Tetragonal CdHg2MgTe4 from first principles

CdHg2MgTe4 was derived from CdHg2ZnTe4 (I-4; itself made from HgTe by substitution) by replacing Zn by Mg.

Method
r2SCAN: meta-GGA DFT, gave the structure
HSE06: hybrid DFT, relaxed for itself
PBEsol: plane-wave DFT, relaxed for itself

Computing times, on virtual CPUs of a shared AMD EPYC server
Method | k-points | One run
r2SCAN | 6×6×6 | 1.9 min on 1 CPU
PBEsol | 6×6×6 | 75 s on 1 CPU
r2SCAN+D3(BJ)-ATM | 6×6×6 | 68 s on 1 CPU
CAM-B3LYP | 3×3×3 | 60 s on 2 CPUs
HSE06 | 3×3×3 | 58 s on 2 CPUs
One run is the wall time to compute the 8-atom cell from scratch, at fixed geometry with those k-points, plus any analysis of its bands, orbitals and charges, which differs between methods. Semilocal runs correct the energies, forces and stresses of CAM-B3LYP and HSE06 for a coarse k-mesh, and a single run's time leaves them out.

Spin-orbit coupling is left out of the properties listed below, though the crystal holds Hg and Te. The HSE06 k-mesh is coarse, which can put its gap about 0.05 eV off.

Structure
data_CdHg2MgTe4
_symmetry_space_group_name_H-M 'I-4'
_symmetry_Int_Tables_number 82
_cell_length_a 6.535
_cell_length_b 6.535
_cell_length_c 13.108
_cell_angle_alpha 90
_cell_angle_beta 90
_cell_angle_gamma 90
loop_
_atom_site_label
_atom_site_fract_x
_atom_site_fract_y
_atom_site_fract_z
Mg1 0.5 0 0.25
Cd1 0 0 0.5
Te1 0.2539 0.2474 0.1262
Hg1 0 0 0
Hg2 0 0.5 0.25

Properties
Property | r2SCAN | HSE06 | PBEsol
Band gap (eV) | 0.80 | 1.15 | 0.36
Formation energy (eV/atom) | −0.497 | −0.545 | −0.366
Volume per atom (Å³) | 34.99 | 34.93 | 34.11
Bulk modulus (GPa) | n/a | n/a | 40
Harmonic-mean electron mass (m_e) | 0.074 | 0.086 | 0.036
Harmonic-mean hole mass (m_e) | 0.18 | 0.20 | 0.10

In r2SCAN the gap is direct; the valence edge is mainly Te p; the conduction edge is mainly Hg s and Te s. CAM-B3LYP typically makes a semiconductor's gap 2.5 eV too wide. The hybrid CAM-B3LYP in a DFT program disagrees on the band gap, giving 3.38 eV.

Stability
At 0 K, r2SCAN finds no imaginary vibration at the zone centre.